Relaxed structures: SiSn

Films of SiSn with (010) faces were cut to different thicknesses. Hydrogen caps every broken bond. Indices refer to the conventional cell of the ordered crystal (Imm2). On the cubic axes of the simpler crystal in which Si and Sn aren't told apart, (010) is of the type {110}. The in-plane lattice was held at the bulk's, and all atoms relaxed.

The (010) surface of SiSn (Imm2), 4.2 Å film, hydrogen-capped, relaxed in LDA (Quantum ESPRESSO):
24
Lattice="17.8475 0 0 0 4.1628 0 0 0 17.9863" pbc="T T F"
H 6.981 2.081 6.297
H 9.529 0 6.421
H 3.281 0 6.474
H 0.72 2.081 6.903
H 12.864 2.081 6.872
H 15.545 0 7.027
Sn 6.065 2.081 7.75
Sn 4.334 0 7.832
Sn 10.429 0 7.889
Si 11.89 2.081 8.014
Si 17.712 2.081 8.139
Si 16.5 0 8.187
Si 8.788 0 9.847
Si 7.576 2.081 9.799
Si 2.966 0 9.972
Sn 1.505 2.081 10.097
Sn 14.989 0 10.237
Sn 13.257 2.081 10.154
H 6.621 2.081 10.96
H 3.94 0 11.114
H 9.643 0 11.083
H 12.205 2.081 11.512
H 0.605 2.081 11.565
H 15.905 0 11.689

The (010) surface of SiSn (Imm2), 6.3 Å film, hydrogen-capped, relaxed in LDA (Quantum ESPRESSO):
30
Lattice="17.8475 0 0 0 4.1628 0 0 0 20.097" pbc="T T F"
H 3.401 0 6.566
H 9.336 0 6.582
H 7.056 2.081 6.567
H 15.586 0 6.774
H 0.844 2.081 6.773
H 12.703 2.081 6.761
Si 16.531 0 7.943
Si 17.745 2.081 7.942
Sn 4.36 0 7.996
Sn 10.358 0 7.971
Sn 6.097 2.081 7.997
Si 11.828 2.081 7.981
Si 2.856 0 10.048
Si 8.855 0 10.048
Sn 15.079 0 10.048
Sn 1.363 2.081 10.048
Si 7.618 2.081 10.048
Sn 13.319 2.081 10.048
Sn 4.36 0 12.101
Sn 10.358 0 12.126
Sn 6.097 2.081 12.1
Si 11.828 2.081 12.116
Si 16.531 0 12.154
Si 17.745 2.081 12.155
H 15.586 0 13.323
H 0.844 2.081 13.324
H 12.703 2.081 13.336
H 3.401 0 13.531
H 9.336 0 13.515
H 7.056 2.081 13.53

The (010) surface of SiSn (Imm2), 8.4 Å film, hydrogen-capped, relaxed in LDA (Quantum ESPRESSO):
36
Lattice="17.8475 0 0 0 4.1628 0 0 0 22.2076" pbc="T T F"
H 7.034 2.081 6.528
H 3.365 0 6.566
H 9.372 0 6.552
H 15.583 0 6.818
H 0.824 2.081 6.801
H 12.741 2.081 6.778
Sn 4.349 0 7.98
Sn 10.376 0 7.956
Si 16.527 0 7.989
Sn 6.083 2.081 7.964
Si 11.845 2.081 7.984
Si 17.74 2.081 7.982
Si 8.846 0 10.016
Si 7.611 2.081 10.012
Si 2.879 0 10.061
Sn 15.067 0 10.095
Sn 1.384 2.081 10.075
Sn 13.304 2.081 10.079
Sn 4.38 0 12.128
Sn 10.307 0 12.132
Sn 6.143 2.081 12.112
Si 11.803 2.081 12.147
Si 16.534 0 12.195
Si 17.77 2.081 12.192
Si 2.921 0 14.224
Si 8.816 0 14.225
Sn 15.007 0 14.243
Si 7.603 2.081 14.218
Sn 13.273 2.081 14.228
Sn 1.452 2.081 14.252
H 3.817 0 15.43
H 9.748 0 15.407
H 6.66 2.081 15.39
H 12.289 2.081 15.641
H 15.958 0 15.679
H 0.449 2.081 15.656
